CdIn2SiO6 (R3)

CdIn2SiO6 was modelled from CdIn2SiO6 (R-3; itself made from LaAlO3 by substitution) by rearranging the Cd and In atoms into a pattern of space group R3.

How was it computed?
We optimised the atoms and lattice with plane-wave HSE06 in VASP, keeping the symmetry. For comparison we relaxed it with r2SCAN (VASP).

Computing times, on virtual CPUs of a shared Intel Xeon server
Method | k-points | One run
HSE06 (VASP) | 3×3×3 | 17 min on 16 CPUs
r2SCAN (VASP) | 5×5×5 | 5.9 min on 2 CPUs
mBJ (VASP) | 5×5×5 | 7.4 min on 2 CPUs
TASK (VASP) | 5×5×5 | 26 min on 2 CPUs
DD-r2SCANH (VASP) | 3×3×3 | 9.2 min on 16 CPUs
One run is the wall time to compute the 20-atom cell from scratch, at fixed geometry with those k-points, plus any analysis of its bands, orbitals and charges, which differs between methods. One run of DD-r2SCANH (VASP) leaves out the run for its permittivity. Semilocal runs correct the energies, forces and stresses of HSE06 (VASP) for a coarse k-mesh, and a single run's time leaves them out.

The HSE06 k-mesh is coarse, which can put its gap about 0.05 eV off.

Where are the atoms?
The crystal is trigonal (R3). Its primitive cell in extended XYZ format, in Å:
20
Lattice="-2.6989 4.6746 0 5.3977 0 0 2.6989 1.5582 -8.8284" pbc="T T T"
O 4.13 1.527 -1.124
O 4.133 4.473 -5.495
O 1.956 0.334 -1.124
O 1.807 3.533 -5.495
O 2.01 2.813 -1.124
O 4.855 1.343 -5.495
O 1.192 1.662 -3.225
O 1.244 4.757 -7.642
O 0.664 4.876 -3.225
O 3.355 3.374 -7.642
O 3.542 2.812 -3.225
O 3.497 5.893 -7.642
Si 2.699 1.558 -2.258
Si 2.699 4.675 -6.572
Cd 2.699 4.675 -0.093
Cd 2.699 1.558 -5.596
In 0 3.116 -4.374
In 0 3.116 -0.697
In 5.398 3.116 -8.122
In 2.699 4.675 -3.7

What is known of its stability?
At 0 K, the machine-learned potential SevenNet-0 finds no imaginary vibration in a supercell of 80 atoms. In HSE06 another ordering, of space group R3, lies 14 meV/atom lower.

What does the calculation predict?
Method | Band gap (eV) | Formation energy (eV/atom) | Volume per atom (Å³)
HSE06 | 3.00 | −1.784 | 11.14
r2SCAN | 1.92 | −1.961 | 11.19

In HSE06 the gap is nearly direct in this ordered cell; the conduction edge is mainly In s and O s. The hybrid DD-r2SCANH in the program VASP disagrees on the band gap, giving 3.77 eV.